Ga3Al2As2P3 (Cm)

Ga3Al2As2P3 was derived from Ga3Al2P5 (Cm; itself made from GaP by substitution) by replacing 40% of the P by As in an ordered pattern.

LDA: plane-wave DFT (VASP), gave the structure
HSE06@PBE: hybrid DFT (GPAW), at the LDA geometry
PET-OMAD-S: machine-learned potential, relaxed for itself

Computing times, on virtual CPUs of a shared server
Method | k-points | One run
LDA (VASP) | 7×7×7 | not given
r2SCAN (GPAW) | 7×7×7 | 10 min on 6 CPUs
HSE06@PBE (GPAW) | 4×4×4 | 12 min on 2 CPUs
PET-OMAD-S | n/a | under 1 s on 1 CPU
One run is the wall time to compute the 10-atom cell from scratch, at fixed geometry with those k-points, plus any analysis of its bands, orbitals and charges, which differs between methods.

The formation energy's elemental references include orthorhombic P.

Band gap (eV): LDA gives 1.31, HSE06@PBE gives 2.10
Formation energy (eV/atom): LDA gives −0.433, PET-OMAD-S gives −0.414
Volume per atom (Å³): LDA gives 20.75, PET-OMAD-S gives 21.21
Bulk modulus (GPa): PET-OMAD-S gives 74
Harmonic-mean hole mass (m_e): LDA gives 0.22

In LDA the gap is indirect; the valence edge is mainly As p and P p.

At 0 K, PET-OMAD-S finds no imaginary vibration in a supercell of 40 atoms. Its LDA energy of mixing from Ga3Al2P5 and Ga3Al2As5 in the Cm structure is +10 meV/atom.

The crystal is monoclinic (Cm). Its primitive cell in POSCAR format:
Ga3Al2As2P3
1.0
0 -3.8859 0
6.4454 1.943 0.0001
1.7553 1.943 8.2862
Al As P Ga
2 2 3 3
Direct
0.0061 0.0014 0.0107
0.4028 0.2058 0.5997
0.7972 0.1509 0.4435
0.401 0.9482 0.8538
0.0003 0.7462 0.2543
0.6006 0.5503 0.6508
0.201 0.3546 0.0473
0.5954 0.7895 0.4013
0.1958 0.5939 0.7978
0.7999 0.4093 0.1906

Ga has 1 As at 2.43 and 3 P at 2.34 to 2.36 Å.